Hexagonal Re5Ru from first principles

Re5Ru was built from Re (P63/mmc) by replacing 16.7% of the Re by Ru in an ordered pattern.

Method
VASP relaxed the cell in PBE, with PBE PAW potentials (Ru_pv, Re), a 450 eV cutoff, Gaussian smearing of 0.1 eV. A copy was also relaxed with the machine-learned potential SevenNet-l3i5.

Computing times, on virtual CPUs of a shared server
Method | k-points | One run
PBE (VASP) | 9×9×9 | 2.1 min on 1 CPU
r2SCAN (VASP) | 9×9×9 | 5.7 min on 1 CPU
SevenNet-l3i5 | n/a | under 1 s on 1 CPU
One run is the wall time to compute the 6-atom cell from scratch, at fixed geometry with those k-points, plus any analysis of its bands, orbitals and charges, which differs between methods.

The plasma energy is the unscreened one, from the bands' slopes on the Fermi surface, which was sampled on a fine grid of its own, and not on the k-mesh. It is not the plasmon's energy, which is shifted by transitions between bands. Among metals that have been measured, Drude fits to optical data mostly come within 10% of such values for simple and noble metals. They are up to about 40% lower for transition metals and their compounds, and lower still for strongly correlated ones. The mean over directions is a root mean square. Spin-orbit coupling can matter with Re: in tests on metals with 5d elements, it lowered the plasma energy by 5% typically and 17% at most. The product ρλ of resistivity and mean free path follows from the Fermi surface alone, which was sampled on a fine grid of its own, and not on the k-mesh. It assumes one mean free path λ for all electrons, and gives neither ρ nor λ by itself. The smaller it is, the less resistivity a thin film's or wire's surfaces add. As a guide to real films it is rough: among metals that have been measured, fits to resistivity against thickness match it for some, and are larger for most, at times tenfold. The mean over directions is a harmonic one, and can be far from the value in any one direction: here the values in the basal plane and along c differ by a factor of up to 1.6. Spin-orbit coupling can matter with Re: in tests on W and Pt, it raised ρλ by 10 to 25%.

Structure
The crystal is hexagonal (P-62m). Its primitive cell in POSCAR format:
Re5Ru
1.0
0 0 4.4271
0 4.8005 0
-4.1573 2.4002 0
Ru Re
1 5
Direct
0.25 0.3333 0
0.25 0.6667 0.3333
0.25 0 0.6667
0.75 0.3333 0.6677
0.75 0.6656 0
0.75 0.001 0.3323

Stability
At 0 K, SevenNet-l3i5 finds no imaginary vibration in a supercell of 48 atoms. Its PBE energy of mixing from Re and Ru in the P63/mmc structure is −28 meV/atom.

Properties
Formation energy (eV/atom): PBE gives −0.029, SevenNet-l3i5 gives −0.050
Volume per atom (Å³): PBE gives 14.73, SevenNet-l3i5 gives 14.92
Drude plasma energy (mean over directions), in eV: PBE gives 6.07
Resistivity times mean free path, ρλ (mean over directions), in 10⁻¹⁶ Ω m²: PBE gives 7.10

It has no band gap in PBE, and the states at the Fermi level are mainly Re d.